Relaxed structures: In3Ga3As2Sb4

In In3Ga3As2Sb4, every Sb atom was replaced by P or Bi. Each began in the structure of In3Ga3As2Sb4, and the atoms and the lattice relaxed within its symmetry.

In3Ga3As2Sb4 (Pmm2), relaxed in PBEsol:
{"group": "Pmm2", "cell": {"a": 4.361, "b": 4.361, "c": 18.543}, "sites": [["As", "1b", 0, 0.5, 0.5777], ["As", "1c", 0.5, 0, 0.4148], ["Ga", "1a", 0, 0, 0.3448], ["Ga", "1a", 0, 0, 0.6478], ["Ga", "1d", 0.5, 0.5, 0.182], ["In", "1a", 0, 0, 0.0074], ["In", "1d", 0.5, 0.5, 0.4962], ["In", "1d", 0.5, 0.5, 0.8218], ["Sb", "1b", 0, 0.5, 0.2634], ["Sb", "1b", 0, 0.5, 0.9146], ["Sb", "1c", 0.5, 0, 0.1007], ["Sb", "1c", 0.5, 0, 0.7288]]}

In3Ga3As2P4 (Pmm2), relaxed in PBEsol:
{"group": "Pmm2", "cell": {"a": 4.043, "b": 4.043, "c": 17.259}, "sites": [["As", "1b", 0, 0.5, 0.5899], ["As", "1c", 0.5, 0, 0.4016], ["Ga", "1a", 0, 0, 0.3213], ["Ga", "1a", 0, 0, 0.6703], ["Ga", "1d", 0.5, 0.5, 0.1709], ["In", "1a", 0, 0, 0.0084], ["In", "1d", 0.5, 0.5, 0.4958], ["In", "1d", 0.5, 0.5, 0.8333], ["P", "1b", 0, 0.5, 0.2461], ["P", "1b", 0, 0.5, 0.9208], ["P", "1c", 0.5, 0, 0.0966], ["P", "1c", 0.5, 0, 0.7449]]}

In3Ga3As2Bi4 (Pmm2), relaxed in PBEsol:
{"group": "Pmm2", "cell": {"a": 4.433, "b": 4.462, "c": 19.064}, "sites": [["As", "1b", 0, 0.5, 0.5742], ["As", "1c", 0.5, 0, 0.4188], ["Bi", "1b", 0, 0.5, 0.2692], ["Bi", "1b", 0, 0.5, 0.913], ["Bi", "1c", 0.5, 0, 0.1029], ["Bi", "1c", 0.5, 0, 0.7236], ["Ga", "1a", 0, 0, 0.3523], ["Ga", "1a", 0, 0, 0.6399], ["Ga", "1d", 0.5, 0.5, 0.1859], ["In", "1a", 0, 0, 0.0069], ["In", "1d", 0.5, 0.5, 0.4962], ["In", "1d", 0.5, 0.5, 0.8172]]}

In3Ga3As2Bi4 (Pmm2), held on the lattice of In3Ga3As2Sb4, relaxed in r2SCAN:
{"group": "Pmm2", "cell": {"a": 4.377, "b": 4.38, "c": 18.641}, "sites": [["As", "1b", 0, 0.5, 0.5742], ["As", "1c", 0.5, 0, 0.4182], ["Bi", "1b", 0, 0.5, 0.2688], ["Bi", "1b", 0, 0.5, 0.9129], ["Bi", "1c", 0.5, 0, 0.1029], ["Bi", "1c", 0.5, 0, 0.7234], ["Ga", "1a", 0, 0, 0.3518], ["Ga", "1a", 0, 0, 0.6406], ["Ga", "1d", 0.5, 0.5, 0.1858], ["In", "1a", 0, 0, 0.0074], ["In", "1d", 0.5, 0.5, 0.4961], ["In", "1d", 0.5, 0.5, 0.8179]]}

In3Ga3As2Bi4 (Pmm2), held on the lattice of In3Ga3As2Sb4, relaxed in PBEsol:
{"group": "Pmm2", "cell": {"a": 4.362, "b": 4.366, "c": 18.539}, "sites": [["As", "1b", 0, 0.5, 0.5742], ["As", "1c", 0.5, 0, 0.4183], ["Bi", "1b", 0, 0.5, 0.2693], ["Bi", "1b", 0, 0.5, 0.9127], ["Bi", "1c", 0.5, 0, 0.1031], ["Bi", "1c", 0.5, 0, 0.7228], ["Ga", "1a", 0, 0, 0.3528], ["Ga", "1a", 0, 0, 0.6396], ["Ga", "1d", 0.5, 0.5, 0.1863], ["In", "1a", 0, 0, 0.0074], ["In", "1d", 0.5, 0.5, 0.4962], ["In", "1d", 0.5, 0.5, 0.8173]]}
